Ca4ZnAl (P4/mmm)

The starting structure is a calculated one from the Alexandria database (agm005930634).

Structure relaxed by r2SCAN in our DFT code. Also run on that structure: the hybrid HSE06 (our DFT code). Relaxed separately: PBEsol (our DFT code) and the machine-learned potential MACE-MPA-0.

Computing times, on virtual CPUs of a shared AMD EPYC server
Method | k-points | One run
r2SCAN (our DFT code) | 9×9×3 | 23 s on 1 CPU
r2SCAN (VASP) | 9×9×3 | not given
PBEsol (our DFT code) | 9×9×3 | 14 s on 1 CPU
OFR2 (VASP) | 9×9×3 | not given
r2SCAN (our DFT code, second run) | 9×9×3 | 16 s on 1 CPU
HSE06 (our DFT code) | 9×9×3 | 45 s on 4 CPUs
MACE-MPA-0 | n/a | under 1 s on 1 CPU
One run is the wall time to compute the 6-atom cell from scratch, at fixed geometry with those k-points, plus any analysis of its bands, orbitals and charges, which differs between methods.

HSE06 tends to make a metal's bands too wide and its moments too large, so a GGA is often nearer to measurement. The density of states is a broadened average over interpolated bands, and can be 20% or more from the value at the Fermi level itself.

Tetragonal, P4/mmm (No. 123), with a = 3.725 Å, c = 13.310 Å
Al 1d (1/2, 1/2, 1/2)
Ca 2g (0, 0, 0.3619), 2h (1/2, 1/2, 0.1318)
Zn 1a (0, 0, 0)

Formation energy (eV/atom): r2SCAN gives −0.166, PBEsol gives −0.154, MACE-MPA-0 gives −0.165
Volume per atom (Å³): r2SCAN gives 30.79, PBEsol gives 29.44, MACE-MPA-0 gives 30.62
Bulk modulus (GPa): PBEsol gives 27, MACE-MPA-0 gives 24
Density of states at E_F (states/eV per atom): r2SCAN gives 0.70, HSE06 gives 0.59, PBEsol gives 0.76
Shear modulus (GPa): PBEsol gives 17, MACE-MPA-0 gives 17
Debye temperature from elasticity (K): PBEsol gives 286, MACE-MPA-0 gives 291
Highest phonon at Γ (cm⁻¹): PBEsol gives 220, MACE-MPA-0 gives 198

It has no band gap in r2SCAN. It has none in HSE06 either.

At 0 K, PBEsol finds no imaginary vibration at the zone centre.